Relaxed structures: C5FeO5

Biaxial strain was applied to C5FeO5 in the (100) plane. Positive strain is tensile. The atoms and the rest of the lattice relaxed, so that the only stress is the imposed one.

C5FeO5 (C2/c), -2.4% biaxial strain in the (100) plane, relaxed in HSE06+D3 (VASP):
{"group": "C2/c", "cell": {"a": 11.862, "b": 6.583, "c": 9.083, "beta": 107.65}, "sites": [["C", "4e", 0, 0.1094, 0.75], ["C", "8f", 0.0834, 0.3006, 0.415], ["C", "8f", 0.1263, 0.158, 0.1797], ["Fe", "4e", 0, 0.1608, 0.25], ["O", "4e", 0, 0.2835, 0.75], ["O", "8f", 0.1378, 0.3903, 0.521], ["O", "8f", 0.2067, 0.1542, 0.1355]]}

C5FeO5 (C2/c), -2.4% biaxial strain in the (100) plane, relaxed in rVV10 (our DFT code):
{"group": "C2/c", "cell": {"a": 11.685, "b": 6.52, "c": 8.891, "beta": 107.67}, "sites": [["C", "4e", 0, 0.1165, 0.75], ["C", "8f", 0.0865, 0.3037, 0.4206], ["C", "8f", 0.1291, 0.157, 0.1762], ["Fe", "4e", 0, 0.1602, 0.25], ["O", "4e", 0, 0.2936, 0.75], ["O", "8f", 0.1423, 0.3958, 0.5292], ["O", "8f", 0.2112, 0.1526, 0.1303]]}

C5FeO5 (C2/c), -2.4% biaxial strain in the (100) plane, relaxed in r2SCAN+D3(BJ) (our DFT code):
{"group": "C2/c", "cell": {"a": 11.669, "b": 6.493, "c": 8.878, "beta": 107.85}, "sites": [["C", "4e", 0, 0.1144, 0.75], ["C", "8f", 0.0853, 0.3013, 0.4185], ["C", "8f", 0.1275, 0.1561, 0.1775], ["Fe", "4e", 0, 0.1592, 0.25], ["O", "4e", 0, 0.2907, 0.75], ["O", "8f", 0.1406, 0.3932, 0.5264], ["O", "8f", 0.2088, 0.152, 0.1319]]}

C5FeO5 (C2/c), -2.4% biaxial strain in the (100) plane, relaxed in r2SCAN+rVV10 (our DFT code):
{"group": "C2/c", "cell": {"a": 11.603, "b": 6.447, "c": 8.807, "beta": 107.84}, "sites": [["C", "4e", 0, 0.1179, 0.75], ["C", "8f", 0.0858, 0.3009, 0.4197], ["C", "8f", 0.1283, 0.1545, 0.1768], ["Fe", "4e", 0, 0.1575, 0.25], ["O", "4e", 0, 0.2955, 0.75], ["O", "8f", 0.1414, 0.3939, 0.5282], ["O", "8f", 0.2101, 0.1505, 0.1309]]}

C5FeO5 (C2/c), -1.2% biaxial strain in the (100) plane, relaxed in HSE06+D3 (VASP):
{"group": "C2/c", "cell": {"a": 11.785, "b": 6.664, "c": 9.194, "beta": 107.9}, "sites": [["C", "4e", 0, 0.1046, 0.75], ["C", "8f", 0.0834, 0.3014, 0.4138], ["C", "8f", 0.1272, 0.1598, 0.181], ["Fe", "4e", 0, 0.1627, 0.25], ["O", "4e", 0, 0.2766, 0.75], ["O", "8f", 0.1372, 0.3906, 0.519], ["O", "8f", 0.2078, 0.156, 0.1371]]}

C5FeO5 (C2/c), -1.2% biaxial strain in the (100) plane, relaxed in rVV10 (our DFT code):
{"group": "C2/c", "cell": {"a": 11.593, "b": 6.6, "c": 9.0, "beta": 107.83}, "sites": [["C", "4e", 0, 0.1122, 0.75], ["C", "8f", 0.0861, 0.3041, 0.4192], ["C", "8f", 0.1304, 0.1585, 0.178], ["Fe", "4e", 0, 0.1615, 0.25], ["O", "4e", 0, 0.2873, 0.75], ["O", "8f", 0.1411, 0.3961, 0.5269], ["O", "8f", 0.213, 0.1545, 0.1324]]}

C5FeO5 (C2/c), -1.2% biaxial strain in the (100) plane, relaxed in r2SCAN+D3(BJ) (our DFT code):
{"group": "C2/c", "cell": {"a": 11.59, "b": 6.573, "c": 8.987, "beta": 108.1}, "sites": [["C", "4e", 0, 0.1097, 0.75], ["C", "8f", 0.0852, 0.3021, 0.4172], ["C", "8f", 0.1285, 0.1578, 0.179], ["Fe", "4e", 0, 0.161, 0.25], ["O", "4e", 0, 0.2839, 0.75], ["O", "8f", 0.1399, 0.3934, 0.5244], ["O", "8f", 0.2101, 0.1537, 0.1337]]}

C5FeO5 (C2/c), -1.2% biaxial strain in the (100) plane, relaxed in r2SCAN+rVV10 (our DFT code):
{"group": "C2/c", "cell": {"a": 11.522, "b": 6.527, "c": 8.915, "beta": 108.1}, "sites": [["C", "4e", 0, 0.1133, 0.75], ["C", "8f", 0.0856, 0.3018, 0.4184], ["C", "8f", 0.1293, 0.1562, 0.1784], ["Fe", "4e", 0, 0.1593, 0.25], ["O", "4e", 0, 0.2887, 0.75], ["O", "8f", 0.1405, 0.3944, 0.5262], ["O", "8f", 0.2114, 0.1523, 0.1328]]}

C5FeO5 (C2/c), +1.2% biaxial strain in the (100) plane, relaxed in HSE06+D3 (VASP):
{"group": "C2/c", "cell": {"a": 11.655, "b": 6.826, "c": 9.417, "beta": 108.37}, "sites": [["C", "4e", 0, 0.0942, 0.25], ["C", "8f", 0.0832, 0.3037, 0.9111], ["C", "8f", 0.129, 0.164, 0.6841], ["Fe", "4e", 0, 0.1673, 0.75], ["O", "4e", 0, 0.2622, 0.25], ["O", "8f", 0.1362, 0.3919, 0.0146], ["O", "8f", 0.2104, 0.1602, 0.6415]]}

C5FeO5 (C2/c), +1.2% biaxial strain in the (100) plane, relaxed in rVV10 (our DFT code):
{"group": "C2/c", "cell": {"a": 11.449, "b": 6.761, "c": 9.218, "beta": 108.34}, "sites": [["C", "4e", 0, 0.103, 0.25], ["C", "8f", 0.086, 0.3054, 0.9166], ["C", "8f", 0.1323, 0.1619, 0.6809], ["Fe", "4e", 0, 0.1651, 0.75], ["O", "4e", 0, 0.2739, 0.25], ["O", "8f", 0.1401, 0.3964, 0.0226], ["O", "8f", 0.2155, 0.1583, 0.6362]]}

C5FeO5 (C2/c), +1.2% biaxial strain in the (100) plane, relaxed in r2SCAN+D3(BJ) (our DFT code):
{"group": "C2/c", "cell": {"a": 11.467, "b": 6.732, "c": 9.205, "beta": 108.55}, "sites": [["C", "4e", 0, 0.0991, 0.25], ["C", "8f", 0.0849, 0.3043, 0.9146], ["C", "8f", 0.1303, 0.1626, 0.6821], ["Fe", "4e", 0, 0.1659, 0.75], ["O", "4e", 0, 0.2692, 0.25], ["O", "8f", 0.1388, 0.3943, 0.0203], ["O", "8f", 0.2126, 0.1587, 0.638]]}

C5FeO5 (C2/c), +1.2% biaxial strain in the (100) plane, relaxed in r2SCAN+rVV10 (our DFT code):
{"group": "C2/c", "cell": {"a": 11.394, "b": 6.685, "c": 9.131, "beta": 108.57}, "sites": [["C", "4e", 0, 0.1026, 0.25], ["C", "8f", 0.0854, 0.3041, 0.9159], ["C", "8f", 0.1311, 0.1609, 0.6814], ["Fe", "4e", 0, 0.1643, 0.75], ["O", "4e", 0, 0.2739, 0.25], ["O", "8f", 0.1394, 0.3953, 0.0222], ["O", "8f", 0.2138, 0.1569, 0.6367]]}

C5FeO5 (C2/c), +2.4% biaxial strain in the (100) plane, relaxed in HSE06+D3 (VASP):
{"group": "C2/c", "cell": {"a": 11.606, "b": 6.906, "c": 9.529, "beta": 108.61}, "sites": [["C", "4e", 0, 0.0895, 0.25], ["C", "8f", 0.0831, 0.3043, 0.9098], ["C", "8f", 0.1298, 0.1657, 0.6856], ["Fe", "4e", 0, 0.1692, 0.75], ["O", "4e", 0, 0.2555, 0.25], ["O", "8f", 0.1359, 0.3916, 0.0126], ["O", "8f", 0.2114, 0.1616, 0.6435]]}

C5FeO5 (C2/c), +2.4% biaxial strain in the (100) plane, relaxed in rVV10 (our DFT code):
{"group": "C2/c", "cell": {"a": 11.393, "b": 6.841, "c": 9.328, "beta": 108.47}, "sites": [["C", "4e", 0, 0.0958, 0.25], ["C", "8f", 0.0859, 0.308, 0.9153], ["C", "8f", 0.1333, 0.166, 0.6825], ["Fe", "4e", 0, 0.1693, 0.75], ["O", "4e", 0, 0.2647, 0.25], ["O", "8f", 0.1398, 0.3976, 0.0207], ["O", "8f", 0.217, 0.1622, 0.6385]]}

C5FeO5 (C2/c), +2.4% biaxial strain in the (100) plane, relaxed in r2SCAN+D3(BJ) (our DFT code):
{"group": "C2/c", "cell": {"a": 11.418, "b": 6.812, "c": 9.314, "beta": 108.79}, "sites": [["C", "4e", 0, 0.0933, 0.25], ["C", "8f", 0.085, 0.3057, 0.9134], ["C", "8f", 0.131, 0.1652, 0.6835], ["Fe", "4e", 0, 0.1688, 0.75], ["O", "4e", 0, 0.2614, 0.25], ["O", "8f", 0.1386, 0.3946, 0.0184], ["O", "8f", 0.2135, 0.161, 0.6399]]}

C5FeO5 (C2/c), +2.4% biaxial strain in the (100) plane, relaxed in r2SCAN+rVV10 (our DFT code):
{"group": "C2/c", "cell": {"a": 11.343, "b": 6.765, "c": 9.24, "beta": 108.82}, "sites": [["C", "4e", 0, 0.0963, 0.25], ["C", "8f", 0.0854, 0.3061, 0.9146], ["C", "8f", 0.1318, 0.1641, 0.6828], ["Fe", "4e", 0, 0.1677, 0.75], ["O", "4e", 0, 0.2656, 0.25], ["O", "8f", 0.1392, 0.3962, 0.0203], ["O", "8f", 0.2148, 0.1598, 0.6386]]}

C5FeO5 (C2/c), +2.4% biaxial strain in the (100) plane, other dimensions held, relaxed in HSE06+D3 (VASP):
{"group": "C2/c", "cell": {"a": 11.761, "b": 6.906, "c": 9.529, "beta": 108.55}, "sites": [["C", "4e", 0, 0.0911, 0.25], ["C", "8f", 0.0825, 0.3023, 0.9098], ["C", "8f", 0.1281, 0.1645, 0.6854], ["Fe", "4e", 0, 0.1676, 0.75], ["O", "4e", 0, 0.2571, 0.25], ["O", "8f", 0.135, 0.3893, 0.0124], ["O", "8f", 0.2088, 0.1608, 0.6434]]}

C5FeO5 (C2/c), +2.4% biaxial strain in the (100) plane, other dimensions held, relaxed in rVV10 (our DFT code):
{"group": "C2/c", "cell": {"a": 11.552, "b": 6.841, "c": 9.328, "beta": 108.48}, "sites": [["C", "4e", 0, 0.1016, 0.25], ["C", "8f", 0.0854, 0.3026, 0.9149], ["C", "8f", 0.1309, 0.1601, 0.6813], ["Fe", "4e", 0, 0.1636, 0.75], ["O", "4e", 0, 0.2706, 0.25], ["O", "8f", 0.1388, 0.3927, 0.02], ["O", "8f", 0.2129, 0.156, 0.6364]]}

C5FeO5 (C2/c), +2.4% biaxial strain in the (100) plane, other dimensions held, relaxed in r2SCAN+D3(BJ) (our DFT code):
{"group": "C2/c", "cell": {"a": 11.548, "b": 6.812, "c": 9.315, "beta": 108.74}, "sites": [["C", "4e", 0, 0.0969, 0.25], ["C", "8f", 0.0846, 0.3019, 0.9132], ["C", "8f", 0.1293, 0.1619, 0.683], ["Fe", "4e", 0, 0.1651, 0.75], ["O", "4e", 0, 0.265, 0.25], ["O", "8f", 0.1382, 0.3905, 0.0179], ["O", "8f", 0.2108, 0.1581, 0.6392]]}

C5FeO5 (C2/c), +2.4% biaxial strain in the (100) plane, other dimensions held, relaxed in r2SCAN+rVV10 (our DFT code):
{"group": "C2/c", "cell": {"a": 11.477, "b": 6.765, "c": 9.24, "beta": 108.75}, "sites": [["C", "4e", 0, 0.0987, 0.25], ["C", "8f", 0.0849, 0.3037, 0.9143], ["C", "8f", 0.1303, 0.162, 0.6826], ["Fe", "4e", 0, 0.1653, 0.75], ["O", "4e", 0, 0.268, 0.25], ["O", "8f", 0.1387, 0.3936, 0.0197], ["O", "8f", 0.2124, 0.1581, 0.6387]]}
